Relaxed structures: Ca3ScNSb2

In Ca3ScNSb2, a fraction x of the Sb atoms was replaced by Bi. Every composition used one cell of 14 atoms with 4 of these sites, and the atoms and the lattice relaxed.

Ca3ScNSb2 (Immm), relaxed in GAM (VASP):
{"group": "Immm", "cell": {"a": 4.512, "b": 4.792, "c": 16.402}, "sites": [["Ca", "2a", 0, 0, 0], ["Ca", "4j", 0, 0.5, 0.1558], ["N", "2d", 0, 0.5, 0], ["Sb", "4j", 0, 0.5, 0.36], ["Sc", "2c", 0, 0, 0.5]]}

Ca6Sc2N2BiSb3 (C2), relaxed in PBEsol (VASP):
{"group": "C2", "cell": {"a": 6.481, "b": 15.889, "c": 6.481, "beta": 92.71}, "sites": [["Bi", "2b", 0, 0.89, 0.5], ["Ca", "2a", 0, 0.5892, 0], ["Ca", "2a", 0, 0.9102, 0], ["Ca", "2b", 0, 0.0918, 0.5], ["Ca", "2b", 0, 0.4101, 0.5], ["Ca", "4c", 0.2496, 0.7495, 0.7497], ["N", "2a", 0, 0.7495, 0], ["N", "2b", 0, 0.2497, 0.5], ["Sb", "2a", 0, 0.1127, 0], ["Sb", "2a", 0, 0.3866, 0], ["Sb", "2b", 0, 0.6127, 0.5], ["Sc", "4c", 0.2489, 0.2494, 0.7519]]}

Ca6Sc2N2BiSb3 (C2), relaxed in GAM (VASP):
{"group": "C2", "cell": {"a": 6.607, "b": 16.51, "c": 6.607, "beta": 93.59}, "sites": [["Bi", "2b", 0, 0.8936, 0.5], ["Ca", "2a", 0, 0.5939, 0], ["Ca", "2a", 0, 0.905, 0], ["Ca", "2b", 0, 0.0971, 0.5], ["Ca", "2b", 0, 0.4049, 0.5], ["Ca", "4c", 0.2499, 0.7493, 0.75], ["N", "2a", 0, 0.7493, 0], ["N", "2b", 0, 0.2495, 0.5], ["Sb", "2a", 0, 0.11, 0], ["Sb", "2a", 0, 0.3892, 0], ["Sb", "2b", 0, 0.6101, 0.5], ["Sc", "4c", 0.2492, 0.2494, 0.752]]}

Ca3ScNBiSb (C2/c), relaxed in PBEsol (VASP):
{"group": "C2/c", "cell": {"a": 6.497, "b": 15.946, "c": 6.497, "beta": 92.78}, "sites": [["Bi", "4e", 0, 0.1099, 0.25], ["Ca", "4d", 0.25, 0.25, 0.5], ["Ca", "4e", 0, 0.0922, 0.75], ["Ca", "4e", 0, 0.4105, 0.75], ["N", "4e", 0, 0.2502, 0.75], ["Sb", "4e", 0, 0.3865, 0.25], ["Sc", "4c", 0.25, 0.25, 0]]}

Ca3ScNBiSb (C2/c), relaxed in GAM (VASP):
{"group": "C2/c", "cell": {"a": 6.633, "b": 16.618, "c": 6.633, "beta": 93.74}, "sites": [["Bi", "4e", 0, 0.3939, 0.25], ["Ca", "4d", 0.25, 0.25, 0.5], ["Ca", "4e", 0, 0.0951, 0.75], ["Ca", "4e", 0, 0.4019, 0.75], ["N", "4e", 0, 0.25, 0.75], ["Sb", "4e", 0, 0.1109, 0.25], ["Sc", "4c", 0.25, 0.25, 0]]}

Ca6Sc2N2Bi3Sb (C2), relaxed in PBEsol (VASP):
{"group": "C2", "cell": {"a": 6.514, "b": 16.006, "c": 6.514, "beta": 92.86}, "sites": [["Bi", "2a", 0, 0.3894, 0], ["Bi", "2b", 0, 0.6099, 0.5], ["Bi", "2b", 0, 0.8893, 0.5], ["Ca", "2a", 0, 0.5918, 0], ["Ca", "2a", 0, 0.9102, 0], ["Ca", "2b", 0, 0.0919, 0.5], ["Ca", "2b", 0, 0.4074, 0.5], ["Ca", "4c", 0.2495, 0.7495, 0.7497], ["N", "2a", 0, 0.7496, 0], ["N", "2b", 0, 0.2495, 0.5], ["Sb", "2a", 0, 0.1135, 0], ["Sc", "4c", 0.2488, 0.2494, 0.752]]}

Ca6Sc2N2Bi3Sb (C2), relaxed in GAM (VASP):
{"group": "C2", "cell": {"a": 6.659, "b": 16.726, "c": 6.659, "beta": 93.89}, "sites": [["Bi", "2a", 0, 0.3932, 0], ["Bi", "2b", 0, 0.606, 0.5], ["Bi", "2b", 0, 0.8931, 0.5], ["Ca", "2a", 0, 0.5978, 0], ["Ca", "2a", 0, 0.9043, 0], ["Ca", "2b", 0, 0.0981, 0.5], ["Ca", "2b", 0, 0.4005, 0.5], ["Ca", "4c", 0.2497, 0.7493, 0.7499], ["N", "2a", 0, 0.7494, 0], ["N", "2b", 0, 0.2492, 0.5], ["Sb", "2a", 0, 0.1111, 0], ["Sc", "4c", 0.2493, 0.2493, 0.7522]]}

Ca3ScNBi2 (Immm), relaxed in r2SCAN (VASP):
{"group": "Immm", "cell": {"a": 4.549, "b": 4.775, "c": 16.233}, "sites": [["Bi", "4j", 0, 0.5, 0.3611], ["Ca", "2a", 0, 0, 0], ["Ca", "4j", 0, 0.5, 0.1583], ["N", "2d", 0, 0.5, 0], ["Sc", "2c", 0, 0, 0.5]]}

Ca3ScNBi2 (Immm), relaxed in PBEsol (VASP):
{"group": "Immm", "cell": {"a": 4.498, "b": 4.735, "c": 16.065}, "sites": [["Bi", "4j", 0, 0.5, 0.3606], ["Ca", "2a", 0, 0, 0], ["Ca", "4j", 0, 0.5, 0.1578], ["N", "2d", 0, 0.5, 0], ["Sc", "2c", 0, 0, 0.5]]}

Ca3ScNBi2 (Immm), relaxed in GAM (VASP):
{"group": "Immm", "cell": {"a": 4.557, "b": 4.893, "c": 16.83}, "sites": [["Bi", "4j", 0, 0.5, 0.3567], ["Ca", "2a", 0, 0, 0], ["Ca", "4j", 0, 0.5, 0.1508], ["N", "2d", 0, 0.5, 0], ["Sc", "2c", 0, 0, 0.5]]}
